Relaxed structures: WMoO6

A uniaxial stress strained WMoO6 along [010]. Positive strain is tensile. Indices refer to the conventional cell of the ordered crystal (Pmc21). The atoms and the rest of the lattice relaxed, so that the only stress is the imposed one.

WMoO6 (Pmc21), relaxed in rVV10:
{"group": "Pmc2_1", "cell": {"a": 3.746, "b": 3.875, "c": 14.187}, "sites": [["Mo", "2a", 0, 0.1894, 0.6064], ["O", "2a", 0, 0.221, 0.7249], ["O", "2a", 0, 0.2517, 0.4317], ["O", "2a", 0, 0.2646, 0.0876], ["O", "2b", 0.5, 0.2302, 0.9127], ["O", "2b", 0.5, 0.2547, 0.5672], ["O", "2b", 0.5, 0.2791, 0.2745], ["W", "2b", 0.5, 0.3022, 0.395]]}

WMoO6 (Pmc21), -0.5% uniaxial strain along [010], relaxed in rVV10:
{"group": "Pmc2_1", "cell": {"a": 3.75, "b": 3.856, "c": 14.216}, "sites": [["Mo", "2a", 0, 0.1932, 0.6065], ["O", "2a", 0, 0.2222, 0.7248], ["O", "2a", 0, 0.2516, 0.4313], ["O", "2a", 0, 0.2637, 0.087], ["O", "2b", 0.5, 0.2309, 0.9133], ["O", "2b", 0.5, 0.2556, 0.5675], ["O", "2b", 0.5, 0.2778, 0.2747], ["W", "2b", 0.5, 0.2979, 0.395]]}

WMoO6 (Pmc21), +0.5% uniaxial strain along [010], relaxed in rVV10:
{"group": "Pmc2_1", "cell": {"a": 3.742, "b": 3.895, "c": 14.157}, "sites": [["Mo", "2a", 0, 0.1857, 0.6063], ["O", "2a", 0, 0.2198, 0.7251], ["O", "2a", 0, 0.2517, 0.4319], ["O", "2a", 0, 0.2656, 0.0881], ["O", "2b", 0.5, 0.2298, 0.9122], ["O", "2b", 0.5, 0.2536, 0.5669], ["O", "2b", 0.5, 0.2801, 0.2743], ["W", "2b", 0.5, 0.306, 0.3951]]}

WMoO6 (Pmc21), +1% uniaxial strain along [010], relaxed in rVV10:
{"group": "Pmc2_1", "cell": {"a": 3.739, "b": 3.914, "c": 14.127}, "sites": [["Mo", "2a", 0, 0.1822, 0.6063], ["O", "2a", 0, 0.2187, 0.7252], ["O", "2a", 0, 0.2519, 0.4322], ["O", "2a", 0, 0.2663, 0.0886], ["O", "2b", 0.5, 0.2295, 0.9118], ["O", "2b", 0.5, 0.2527, 0.5666], ["O", "2b", 0.5, 0.281, 0.2742], ["W", "2b", 0.5, 0.3097, 0.3952]]}

WMoO6 (Pmc21), +1% uniaxial strain along [010], other dimensions held, relaxed in rVV10:
{"group": "Pmc2_1", "cell": {"a": 3.746, "b": 3.914, "c": 14.187}, "sites": [["Mo", "2a", 0, 0.1829, 0.6057], ["O", "2a", 0, 0.2193, 0.7242], ["O", "2a", 0, 0.2518, 0.4323], ["O", "2a", 0, 0.2659, 0.0882], ["O", "2b", 0.5, 0.2302, 0.9122], ["O", "2b", 0.5, 0.2526, 0.5664], ["O", "2b", 0.5, 0.2802, 0.2752], ["W", "2b", 0.5, 0.3086, 0.3957]]}
